Relaxed structures: NaScSi2O6

Films of NaScSi2O6 with (001) faces were cut to different thicknesses. Each has the bulk's composition, and bare surfaces. The in-plane lattice was held at the bulk's, and all atoms relaxed.

NaScSi2O6 (C2/c), relaxed in PBEsol (Quantum ESPRESSO):
{"group": "C2/c", "cell": {"a": 9.856, "b": 9.03, "c": 5.352, "beta": 107.27}, "sites": [["Na", "4e", 0, 0.3023, 0.25], ["O", "8f", 0.1173, 0.0791, 0.1452], ["O", "8f", 0.1408, 0.2506, 0.6946], ["O", "8f", 0.1494, 0.4933, 0.9802], ["Sc", "4e", 0, 0.1039, 0.75], ["Si", "8f", 0.2096, 0.4124, 0.7571]]}

The (001) surface of NaScSi2O6 (C2/c), 5.1 Å film, relaxed in PBEsol (Quantum ESPRESSO):
20
Lattice="6.6835 0.001 0 -0.5839 6.658 0 0 0 17.9109" pbc="T T F"
O 2.201 4.471 6.456
O -0.236 5.688 7.041
Na 4.271 4.523 7.155
O 0.09 2.957 7.333
Si 0.86 4.43 7.254
Sc 0.145 0.998 7.526
O 2.289 0.767 7.888
O 4.977 0.65 8.272
Si 3.603 1.382 8.7
O 1.255 4.786 8.95
O 3.668 2.95 8.961
Si 1.321 6.354 9.211
O 0.53 0.428 9.639
O 3.219 0.311 10.023
Sc 5.363 0.08 10.385
O 4.833 4.779 10.578
Si 4.064 3.306 10.657
Na 0.653 3.213 10.756
O 5.16 2.048 10.87
O 2.722 3.265 11.455

The (001) surface of NaScSi2O6 (C2/c), 7.7 Å film, relaxed in PBEsol (Quantum ESPRESSO):
30
Lattice="6.6835 0.001 0 -0.5839 6.658 0 0 0 20.4737" pbc="T T F"
O 2.145 4.5 6.467
Na 4.29 4.532 6.698
O -0.331 5.688 6.933
Si 0.78 4.475 7.232
O -0.011 3.006 7.338
Sc 0.255 0.996 7.437
O 2.239 1.161 7.471
O 4.917 0.746 8.235
Si 3.423 1.323 8.477
O 1.136 4.783 8.927
O 3.6 2.855 9.09
O 0.489 0.48 9.531
O 3.091 0.303 9.878
Si 1.087 6.057 9.889
Sc 5.267 0.225 10.237
Na 1.005 2.868 10.237
Si 4.175 3.229 10.585
O 4.951 4.723 10.596
O 5.355 2.146 10.943
O 0.765 5.451 11.383
O 2.902 3.166 11.546
Si 5.938 5.142 11.997
O 5.232 6.58 12.239
Sc 5.89 1.958 13.037
O 5.881 3.949 13.002
O 1.232 1.868 13.136
Si 2.625 2.785 13.242
O 3.931 1.784 13.541
Na 2.375 6.286 13.776
O 2.531 4.146 14.007

The (001) surface of NaScSi2O6 (C2/c), 10.3 Å film, relaxed in PBEsol (Quantum ESPRESSO):
40
Lattice="6.6835 0.001 0 -0.5839 6.658 0 0 0 23.0364" pbc="T T F"
O 2.079 4.424 6.562
Na 4.172 4.537 6.994
O -0.41 5.545 7.045
Sc 0.239 0.869 7.443
O 2.218 0.917 7.385
Si 0.741 4.391 7.362
O 0.03 2.895 7.57
O 4.893 0.665 8.172
Si 3.38 1.188 8.399
O 3.391 2.735 8.956
O 1.103 4.764 9.063
O 0.49 0.454 9.564
O 3.093 0.292 9.862
Na 0.737 2.789 9.928
Si 1.102 6.07 9.972
Sc 5.259 0.052 10.172
O 4.521 4.765 10.207
Si 4.027 3.253 10.374
O 5.18 2.172 10.837
O 2.782 3.136 11.475
O 0.966 5.677 11.561
O 5.252 6.642 12.2
Si -0.279 5.561 12.662
O 5.91 4.05 12.829
Sc 5.756 2.105 12.864
Si 2.645 2.743 13.064
Na 3.011 6.025 13.108
O 1.238 1.863 13.174
O 3.842 1.701 13.472
O 2.644 4.049 13.974
O 0.357 6.078 14.08
Si 0.951 0.967 14.638
O 6.122 1.492 14.864
O 3.717 5.918 15.466
Sc 4.093 1.286 15.593
O 2.114 1.239 15.652
Si 3.007 4.422 15.674
O 4.158 3.268 15.991
Na 6.259 4.277 16.043
O 1.669 4.389 16.475
